Ru3GeSi2 (P4/mmm)

The starting structure is that of RuSi (Pm-3m), with 1/3 of the Si replaced by Ge in one ordered arrangement.

How was it computed?
Structure relaxed by r2SCAN in our DFT code. Relaxed separately: PBEsol (our DFT code).

Computing times, on virtual CPUs of a shared AMD EPYC server
Method | k-points | One run
r2SCAN (our DFT code) | 14×14×5 | 43 s on 1 CPU
r2SCAN (VASP) | 14×14×5 | not given
PBEsol (our DFT code) | 14×14×5 | 26 s on 1 CPU
LAK (VASP) | 14×14×5 | not given
TM (VASP) | 14×14×5 | not given
HSE06 (our DFT code) | 11×11×4 | 35 s on 4 CPUs
PBEsol+DMFT (w2dynamics) | 16×16×6 | not given
One run is the wall time to compute the 6-atom cell from scratch, at fixed geometry with those k-points, plus any analysis of its bands, orbitals and charges, which differs between methods. DMFT's k-points and times are for primitive cells, which can have fewer atoms, and one run covers its bands and all the iterations of its loop.

The plasma energy is the unscreened one, from the bands' slopes on the Fermi surface, which was sampled on a fine grid of its own, and not on the k-mesh. It is not the plasmon's energy, which is shifted by transitions between bands. Among metals that have been measured, Drude fits to optical data mostly come within 10% of such values for simple and noble metals. They are up to about 40% lower for transition metals and their compounds, and lower still for strongly correlated ones. The mean over directions is a root mean square. The product ρλ of resistivity and mean free path follows from the Fermi surface alone, which was sampled on a fine grid of its own, and not on the k-mesh. It assumes one mean free path λ for all electrons, and gives neither ρ nor λ by itself. The smaller it is, the less resistivity a thin film's or wire's surfaces add. As a guide to real films it is rough: among metals that have been measured, fits to resistivity against thickness match it for some, and are larger for most, at times tenfold. The mean over directions is a harmonic one.

Where are the atoms?
Tetragonal, P4/mmm (No. 123), with a = 2.942 Å, c = 8.863 Å
Si 2h (1/2, 1/2, 0.336)
Ge 1c (1/2, 1/2, 0)
Ru 2g (0, 0, 0.175), 1b (0, 0, 1/2)

What does the calculation predict?
Property | Method and value
Formation energy (eV/atom) | r2SCAN gives −0.498, PBEsol gives −0.573
Volume per atom (Å³) | r2SCAN gives 12.79, PBEsol gives 12.71
Drude plasma energy (mean over directions), in eV | r2SCAN gives 5.81, PBEsol gives 5.77
Resistivity times mean free path, ρλ (mean over directions), in 10⁻¹⁶ Ω m² | r2SCAN gives 16.07, PBEsol gives 15.84

It has no band gap in r2SCAN. It has none in HSE06 either. Dynamical mean-field theory (PBEsol+DMFT in w2dynamics; U = 4.7 eV and J = 0.62 eV on Ru d) describes the paramagnet at 600 K. Such results depend on U and J. The paramagnet is a Fermi liquid. It has a mass enhancement of 1.1 and no large unscreened d moment.

What is known of its stability?
At 0 K, PBEsol finds no imaginary vibration in a supercell of 192 atoms.